Ca2SiSe2S2 (Cc)

Ca2SiSe2S2 was modelled from Ca2SiS4 (Ama2) by replacing 50% of the S by Se in an ordered pattern.

How was it computed?
We optimised the atoms and lattice with plane-wave r2SCAN in our DFT code, keeping the symmetry. We then ran the hybrid HSE06 (VASP) on the result. For comparison we relaxed it with PBEsol (our DFT code).

Computing times, on virtual CPUs of a shared AMD EPYC server
Method | k-points | One run
r2SCAN (our DFT code) | 3×5×5 | 2.1 min on 1 CPU
PBEsol (our DFT code) | 3×5×5 | 71 s on 1 CPU
r2SCAN+D3(BJ) (our DFT code) | 3×5×5 | 69 s on 1 CPU
r2SCANh (VASP) | 2×3×3 | not given
HSE06 (VASP) | 2×3×3 | not given
One run is the wall time to compute the 14-atom cell from scratch, at fixed geometry with those k-points, plus any analysis of its bands, orbitals and charges, which differs between methods.

The formation energy's elemental references include the S8 molecule.

Where are the atoms?
The crystal is monoclinic (Cc). Its primitive cell in extended XYZ format, in Å:
14
Lattice="9.7914 0 -0.1442 -0.052 5.0677 3.4648 -0.052 -5.0677 3.4648" pbc="T T T"
Si 2.408 -2.353 3.174
Si 7.304 2.353 3.102
S 2.305 0.849 5.59
S 7.201 -0.849 5.518
S 9.018 2.318 4.336
S 4.122 -2.318 4.408
Se 2.43 -0.712 1.593
Se 7.326 0.712 1.521
Se 0.544 -2.274 4.481
Se 5.44 2.274 4.409
Ca 9.678 -0.067 6.668
Ca 4.783 0.067 6.74
Ca 2.549 1.909 3.077
Ca 7.445 -1.909 3.005

What does the calculation predict?
Property | r2SCAN | HSE06 | PBEsol
Band gap (eV) | 3.22 | 3.80 | 2.70
Formation energy (eV/atom) | −1.647 | n/a | −1.459
Volume per atom (Å³) | 24.55 | n/a | 23.64
Mean static permittivity | 11.9 | n/a | 12.5
Bulk modulus (GPa) | n/a | n/a | 39

In r2SCAN the gap is direct; the valence edge is mainly Se p.

What is known of its stability?
At 0 K, r2SCAN finds no imaginary vibration at the zone centre. Its r2SCAN energy of mixing from Ca2SiS4 and Ca2SiSe4 in the Ama2 structure is −8 meV/atom.